Relaxed structures: Al4P3As

Biaxial strain was applied to Al4P3As in the (001) plane. Positive strain is tensile. Indices refer to the conventional cell of the ordered crystal (Cm). On the cubic axes of the simpler crystal in which P and As aren't told apart, (001) is of the type {311}. The atoms and the rest of the lattice relaxed, so that the only stress is the imposed one.

Al4P3As (Cm), relaxed in PBE (VASP):
{"group": "Cm", "cell": {"a": 13.039, "b": 3.932, "c": 6.81, "beta": 100.03}, "sites": [["Al", "2a", 0.0013, 0.5, 0.5001], ["Al", "2a", 0.2512, 0, 0.7429], ["Al", "2a", 0.2528, 0.5, 0.2585], ["Al", "2a", 0.4947, 0.5, 0.9985], ["As", "2a", 0.187, 0, 0.0618], ["P", "2a", 0.1876, 0.5, 0.563], ["P", "2a", 0.4367, 0, 0.8096], ["P", "2a", 0.4387, 0.5, 0.3155]]}

Al4P3As (Cm), +1.2% biaxial strain in the (001) plane, relaxed in PBE (VASP):
{"group": "Cm", "cell": {"a": 13.198, "b": 3.979, "c": 6.759, "beta": 100.65}, "sites": [["Al", "2a", 0.005, 0, 0.0018], ["Al", "2a", 0.2469, 0, 0.7419], ["Al", "2a", 0.2486, 0.5, 0.2576], ["Al", "2a", 0.4984, 0, 0.5001], ["As", "2a", 0.3133, 0.5, 0.9378], ["P", "2a", 0.0616, 0, 0.684], ["P", "2a", 0.0636, 0.5, 0.1902], ["P", "2a", 0.3126, 0, 0.4367]]}

Al4P3As (Cm), +2.4% biaxial strain in the (001) plane, relaxed in PBE (VASP):
{"group": "Cm", "cell": {"a": 13.354, "b": 4.026, "c": 6.711, "beta": 101.3}, "sites": [["Al", "2a", 0.0018, 0.5, 0.4998], ["Al", "2a", 0.2516, 0, 0.742], ["Al", "2a", 0.2533, 0.5, 0.2578], ["Al", "2a", 0.4952, 0.5, 0.998], ["As", "2a", 0.1865, 0, 0.0624], ["P", "2a", 0.1873, 0.5, 0.5635], ["P", "2a", 0.4361, 0, 0.8101], ["P", "2a", 0.4382, 0.5, 0.3165]]}

Al4P3As (Cm), +3.6% biaxial strain in the (001) plane, relaxed in PBE (VASP):
{"group": "Cm", "cell": {"a": 13.511, "b": 4.073, "c": 6.664, "beta": 101.98}, "sites": [["Al", "2a", 0.0021, 0.5, 0.4997], ["Al", "2a", 0.2517, 0, 0.7416], ["Al", "2a", 0.2535, 0.5, 0.2574], ["Al", "2a", 0.4953, 0.5, 0.9977], ["As", "2a", 0.1863, 0, 0.0627], ["P", "2a", 0.1872, 0.5, 0.5637], ["P", "2a", 0.4359, 0, 0.8103], ["P", "2a", 0.438, 0.5, 0.3169]]}

Al4P3As (Cm), +3.6% biaxial strain in the (001) plane, other dimensions held, relaxed in PBE (VASP):
{"group": "Cm", "cell": {"a": 13.51, "b": 4.073, "c": 6.819, "beta": 100.4}, "sites": [["Al", "2a", 0.0017, 0.5, 0.4995], ["Al", "2a", 0.2515, 0, 0.742], ["Al", "2a", 0.2532, 0.5, 0.2575], ["Al", "2a", 0.4952, 0.5, 0.9978], ["As", "2a", 0.1867, 0, 0.063], ["P", "2a", 0.1874, 0.5, 0.5637], ["P", "2a", 0.4361, 0, 0.8102], ["P", "2a", 0.4381, 0.5, 0.3164]]}
